Mg6SiGe3 (Immm)

This crystal was derived from Mg3Si2 (P4/mbm) by replacing 75% of the Si by Ge in an ordered pattern, then rearranging the Ge and Si atoms into a pattern of space group Immm.

We optimised the atoms and lattice with plane-wave r2SCAN in VASP, keeping the symmetry. For comparison we relaxed it with the machine-learned potential SevenNet-l3i5.

Computing times, on virtual CPUs of a shared Intel Xeon server
Method | k-points | One run
r2SCAN (VASP) | 5×5×5 | not given
r2SCAN (GPAW) | 5×5×5 | 13 min on 8 CPUs
rSCAN (VASP) | 5×5×5 | not given
TASK (VASP) | 5×5×5 | not given
SevenNet-l3i5 | n/a | under 1 s on 1 CPU
One run is the wall time to compute the 20-atom cell from scratch, at fixed geometry with those k-points, plus any analysis of its bands, orbitals and charges, which differs between methods.

The density of states is a broadened average over interpolated bands, and can be 20% or more from the value at the Fermi level itself. The k-mesh alone can make changes of about 3% in the density of states, so its trend here is hardly resolved.

data_Mg6SiGe3
_symmetry_space_group_name_H-M 'Immm'
_symmetry_Int_Tables_number 71
_cell_length_a 8.072
_cell_length_b 9.815
_cell_length_c 9.84
_cell_angle_alpha 90
_cell_angle_beta 90
_cell_angle_gamma 90
loop_
_atom_site_label
_atom_site_fract_x
_atom_site_fract_y
_atom_site_fract_z
Mg1 0 0.2511 0.2515
Mg2 0.2505 0 0.1738
Mg3 0.2525 0.3228 0
Ge1 0 0 0.3742
Ge2 0 0.5 0.1252
Ge3 0 0.1263 0
Si1 0.5 0.1195 0

Property | r2SCAN | SevenNet-l3i5
Formation energy (eV/atom) | −0.135 | −0.109
Volume per atom (Å³) | 19.49 | 19.93
Bulk modulus (GPa) | n/a | 52
Density of states within 0.4 eV of E_F (states/eV per atom) | 0.27 | n/a

It has no band gap in r2SCAN.

At 0 K, SevenNet-l3i5 finds no imaginary vibration at the zone centre.